Relaxed structures: LaPdZn11

In LaPdZn11, one Zn atom in 22 (next to 1 Pd and 9 Zn) was replaced by In or Hg. All runs used one cell of 26 atoms, in which the atoms and the lattice relaxed.

LaPdZn11 (P-1), relaxed in PBEsol:
{"group": "P-1", "cell": {"a": 5.043, "b": 6.798, "c": 6.8, "alpha": 82.26, "beta": 68.4, "gamma": 68.59}, "sites": [["La", "1a", 0, 0, 0], ["Pd", "1c", 0, 0.5, 0], ["Zn", "1b", 0, 0, 0.5], ["Zn", "1e", 0.5, 0.5, 0], ["Zn", "1f", 0.5, 0, 0.5], ["Zn", "2i", 0.0078, 0.3571, 0.6457], ["Zn", "2i", 0.2775, 0.2243, 0.2252], ["Zn", "2i", 0.3438, 0.6428, 0.6455], ["Zn", "2i", 0.499, 0.7752, 0.2255]]}

LaPdZn11 (P-1), relaxed in r2SCAN:
{"group": "P-1", "cell": {"a": 5.065, "b": 6.846, "c": 6.855, "alpha": 82.29, "beta": 68.43, "gamma": 68.65}, "sites": [["La", "1a", 0, 0, 0], ["Pd", "1c", 0, 0.5, 0], ["Zn", "1b", 0, 0, 0.5], ["Zn", "1e", 0.5, 0.5, 0], ["Zn", "1f", 0.5, 0, 0.5], ["Zn", "2i", 0.0082, 0.3577, 0.6449], ["Zn", "2i", 0.275, 0.2269, 0.2275], ["Zn", "2i", 0.3448, 0.6421, 0.6447], ["Zn", "2i", 0.499, 0.7725, 0.2278]]}

LaPdZn11 (P-1), relaxed in HSE06:
{"group": "P-1", "cell": {"a": 5.117, "b": 6.933, "c": 6.958, "alpha": 82.27, "beta": 68.55, "gamma": 68.49}, "sites": [["La", "1a", 0, 0, 0], ["Pd", "1b", 0, 0, 0.5], ["Zn", "1c", 0, 0.5, 0], ["Zn", "1e", 0.5, 0.5, 0], ["Zn", "1f", 0.5, 0, 0.5], ["Zn", "2i", 0.0072, 0.6473, 0.3577], ["Zn", "2i", 0.2761, 0.2231, 0.2248], ["Zn", "2i", 0.3426, 0.6472, 0.6422], ["Zn", "2i", 0.4971, 0.7767, 0.2254]]}

LaPdZn11 (P-1), relaxed in HISS:
{"group": "P-1", "cell": {"a": 5.086, "b": 6.914, "c": 6.929, "alpha": 82.33, "beta": 68.65, "gamma": 68.58}, "sites": [["La", "1a", 0, 0, 0], ["Pd", "1b", 0, 0, 0.5], ["Zn", "1c", 0, 0.5, 0], ["Zn", "1e", 0.5, 0.5, 0], ["Zn", "1f", 0.5, 0, 0.5], ["Zn", "2i", 0.0066, 0.6468, 0.3575], ["Zn", "2i", 0.2758, 0.2241, 0.2256], ["Zn", "2i", 0.3432, 0.6466, 0.6423], ["Zn", "2i", 0.4976, 0.7756, 0.2262]]}

In substituting for Zn (next to 1 Pd and 9 Zn) in LaPdZn11 (P-1), 1 in 22, relaxed in PBEsol:
26
Lattice="2.5448 -6.3663 -0.0116 2.5678 0.0182 6.3669 -7.6457 -6.3707 -0.0336" pbc="T T T"
Zn -1.281 -3.172 -0.001
In -5.114 -7.801 1.399
Zn -0.014 -7.757 1.372
Zn -0.01 -4.922 1.421
Zn -5.092 -4.855 1.47
Zn -2.448 -8.604 2.243
Zn -2.571 -4.113 2.245
Zn 2.477 -4.146 2.282
Zn -0.186 -2.263 2.282
Zn -1.261 -6.352 3.153
Pd 1.273 -6.358 3.166
Pd -3.802 -6.322 3.221
Zn 3.818 -6.276 3.265
Zn -2.477 -10.449 4.043
Zn -5.061 -8.627 4.11
Zn 0.081 -8.606 4.058
Zn 0.061 -4.097 4.074
Zn -2.521 -7.853 4.838
Zn 2.561 -7.799 4.903
Zn -2.476 -4.917 4.901
Zn 2.5 -4.923 4.935
Zn -1.229 -9.609 6.27
La 0.032 -6.346 6.332
La 5.094 -6.336 6.343
Zn 3.834 -3.265 6.289
Zn -1.242 -3.169 6.346

In substituting for Zn (next to 1 Pd and 9 Zn) in LaPdZn11 (P-1), 1 in 22, relaxed in r2SCAN:
26
Lattice="2.5588 -6.4136 -0.0135 2.5796 0.0193 6.4102 -7.696 -6.4213 -0.0287" pbc="T T T"
Zn -1.292 -3.198 -0.002
In -5.143 -7.874 1.429
Zn -0.016 -7.825 1.393
Zn -0.013 -4.949 1.444
Zn -5.126 -4.884 1.5
Zn -2.444 -8.677 2.265
Zn 2.481 -4.175 2.302
Zn -2.59 -4.14 2.263
Zn -0.202 -2.285 2.303
Zn -1.273 -6.401 3.177
Pd 1.276 -6.403 3.19
Pd -3.829 -6.371 3.251
Zn 3.836 -6.322 3.284
Zn -2.5 -10.526 4.071
Zn 0.076 -8.673 4.08
Zn 0.053 -4.122 4.098
Zn 2.592 -2.28 4.17
Zn -2.544 -7.926 4.862
Zn 2.571 -7.87 4.921
Zn -2.499 -4.934 4.915
Zn 2.515 -4.942 4.95
Zn -1.243 -9.685 6.317
Zn 3.851 -3.285 6.334
La 0.027 -6.394 6.376
La 5.12 -6.383 6.385
Zn -1.256 -3.194 6.391

In substituting for Zn (next to 1 Pd and 9 Zn) in LaPdZn11 (P-1), 1 in 22, relaxed in HSE06:
26
Lattice="2.5897 -6.4839 -0.0134 2.5978 0.014 6.4979 -7.7743 -6.4858 -0.0139" pbc="T T T"
Zn -1.302 -3.232 0.004
In -5.191 -7.935 1.445
Zn -0.003 -7.893 1.416
Zn -5.169 -4.964 1.513
Zn 0.001 -5.028 1.456
Zn -2.514 -8.759 2.303
Zn -2.622 -4.202 2.305
Zn 2.513 -4.231 2.325
Zn -0.173 -2.283 2.336
Zn -1.286 -6.471 3.229
Pd 1.289 -6.47 3.238
Pd -3.873 -6.442 3.295
Zn 3.877 -6.407 3.321
Zn -2.517 -10.653 4.14
Zn 0.08 -8.753 4.148
Zn -5.153 -8.775 4.204
Zn 0.054 -4.181 4.161
Zn -2.588 -7.978 4.956
Zn 2.581 -7.93 5.01
Zn -2.549 -5.026 5.014
Zn 2.532 -5.03 5.033
Zn -1.263 -9.784 6.421
Zn 3.886 -3.323 6.421
La 0.02 -6.468 6.476
La 5.17 -6.46 6.473
Zn -1.276 -3.233 6.487

In substituting for Zn (next to 1 Pd and 9 Zn) in LaPdZn11 (P-1), 1 in 22, relaxed in HISS:
26
Lattice="2.5764 -6.4638 -0.0111 2.5876 0.013 6.4727 -7.7365 -6.4665 -0.0159" pbc="T T T"
Zn -1.297 -3.223 0.002
In -5.165 -7.916 1.444
Zn -0.005 -7.877 1.417
Zn -0.002 -5.008 1.455
Zn -5.144 -4.947 1.508
Zn -2.499 -8.736 2.294
Zn -2.607 -4.186 2.293
Zn 2.503 -4.215 2.316
Zn -0.17 -2.279 2.324
Zn -1.279 -6.452 3.217
Pd 1.284 -6.451 3.228
Pd -3.853 -6.425 3.281
Zn 3.858 -6.388 3.308
Zn -2.508 -10.619 4.126
Zn 0.078 -8.73 4.134
Zn 0.053 -4.166 4.145
Zn -5.128 -8.755 4.186
Zn -2.57 -7.96 4.935
Zn 2.573 -7.913 4.987
Zn -2.535 -5.003 4.987
Zn 2.527 -5.007 5.01
Zn -1.256 -9.755 6.4
La 0.022 -6.449 6.45
La 5.146 -6.441 6.45
Zn 3.868 -3.308 6.402
Zn -1.269 -3.224 6.461

Hg substituting for Zn (next to 1 Pd and 9 Zn) in LaPdZn11 (P-1), 1 in 22, relaxed in PBEsol:
26
Lattice="2.5401 -6.3679 -0.0075 2.5653 0.0148 6.3822 -7.6002 -6.3596 -0.0449" pbc="T T T"
La -2.522 -6.356 -0.027
Zn -3.792 -3.178 -0.022
Zn -1.266 -3.17 -0.008
Hg -5.1 -7.78 1.336
Zn -0.01 -7.764 1.385
Zn 0.008 -4.919 1.428
Zn -5.06 -4.86 1.464
Zn -2.549 -4.095 2.249
Zn -2.473 -8.597 2.254
Zn 2.496 -4.147 2.284
Zn -0.184 -2.277 2.297
Pd 1.288 -6.361 3.172
Pd -3.763 -6.292 3.231
Zn -1.237 -6.346 3.161
Zn 3.827 -6.321 3.259
Zn -2.458 -10.449 4.055
Zn -5.008 -8.604 4.084
Zn 0.089 -8.599 4.074
Zn 0.095 -4.099 4.09
Zn -2.493 -7.843 4.841
Zn 2.566 -7.796 4.924
Zn -2.448 -4.909 4.914
Zn 2.524 -4.928 4.938
Zn -1.21 -9.606 6.29
Zn 3.831 -3.264 6.311
La 5.089 -6.349 6.367

Hg substituting for Zn (next to 1 Pd and 9 Zn) in LaPdZn11 (P-1), 1 in 22, relaxed in r2SCAN:
26
Lattice="2.5468 -6.4209 -0.0084 2.5762 0.0174 6.429 -7.6427 -6.4216 -0.0437" pbc="T T T"
Zn -1.276 -3.199 -0.009
Hg -5.124 -7.863 1.359
Zn -0.018 -7.839 1.405
Zn -5.091 -4.889 1.495
Zn 0.004 -4.949 1.454
Zn -2.463 -8.681 2.278
Zn 2.499 -4.18 2.31
Zn -2.567 -4.126 2.268
Zn -0.212 -2.307 2.321
Zn -1.249 -6.401 3.186
Pd 1.289 -6.417 3.196
Zn 3.841 -6.375 3.282
Pd -3.786 -6.345 3.26
Zn -2.489 -10.539 4.084
Zn -5.037 -8.693 4.114
Zn 0.079 -8.676 4.098
Zn 0.089 -4.131 4.116
Zn -2.516 -7.927 4.861
Zn 2.573 -7.877 4.941
Zn -2.467 -4.933 4.929
Zn 2.533 -4.95 4.953
Zn -1.227 -9.694 6.335
La 0.038 -6.395 6.401
La 5.106 -6.4 6.414
Zn 3.845 -3.29 6.363
Zn -1.239 -3.191 6.404

Hg substituting for Zn (next to 1 Pd and 9 Zn) in LaPdZn11 (P-1), 1 in 22, relaxed in HSE06:
26
Lattice="2.5731 -6.4908 -0.0099 2.588 0.0131 6.5201 -7.7165 -6.4895 -0.0242" pbc="T T T"
La -2.562 -6.484 -0.016
Zn -1.286 -3.233 -0.003
Hg -5.169 -7.929 1.381
Zn -0.006 -7.909 1.43
Zn -5.129 -4.981 1.509
Zn 0.014 -5.035 1.463
Zn -2.537 -8.763 2.319
Zn -2.597 -4.189 2.313
Zn 2.516 -4.236 2.332
Zn -0.17 -2.302 2.353
Zn -1.269 -6.473 3.24
Pd 1.294 -6.484 3.247
Zn 3.872 -6.456 3.313
Pd -3.831 -6.416 3.314
Zn -2.51 -10.667 4.157
Zn -5.094 -8.768 4.183
Zn 0.081 -8.758 4.167
Zn 0.077 -4.191 4.181
Zn -2.563 -7.978 4.964
Zn 2.576 -7.932 5.034
Zn -2.522 -5.028 5.037
Zn 2.544 -5.038 5.04
Zn -1.252 -9.792 6.448
La 5.145 -6.474 6.502
Zn 3.87 -3.324 6.454
Zn -1.263 -3.23 6.506

Hg substituting for Zn (next to 1 Pd and 9 Zn) in LaPdZn11 (P-1), 1 in 22, relaxed in HISS:
26
Lattice="2.558 -6.4758 -0.0085 2.5768 0.0133 6.4963 -7.6736 -6.4754 -0.0281" pbc="T T T"
La -2.547 -6.469 -0.018
Zn -1.28 -3.226 -0.005
Hg -5.14 -7.92 1.381
Zn -0.009 -7.898 1.43
Zn -5.102 -4.967 1.503
Zn 0.011 -5.017 1.463
Zn -2.516 -8.748 2.31
Zn -2.579 -4.176 2.3
Zn 2.507 -4.223 2.322
Zn -0.171 -2.301 2.342
Zn -1.26 -6.459 3.228
Pd 1.288 -6.468 3.236
Pd -3.808 -6.403 3.299
Zn 3.851 -6.441 3.301
Zn -2.5 -10.64 4.141
Zn -5.065 -8.753 4.166
Zn 0.079 -8.741 4.152
Zn 0.075 -4.178 4.166
Zn -2.543 -7.966 4.943
Zn 2.567 -7.921 5.01
Zn -2.505 -5.008 5.009
Zn 2.537 -5.017 5.015
Zn -1.243 -9.771 6.423
Zn 3.85 -3.313 6.433
La 5.118 -6.459 6.48
Zn -1.253 -3.222 6.481
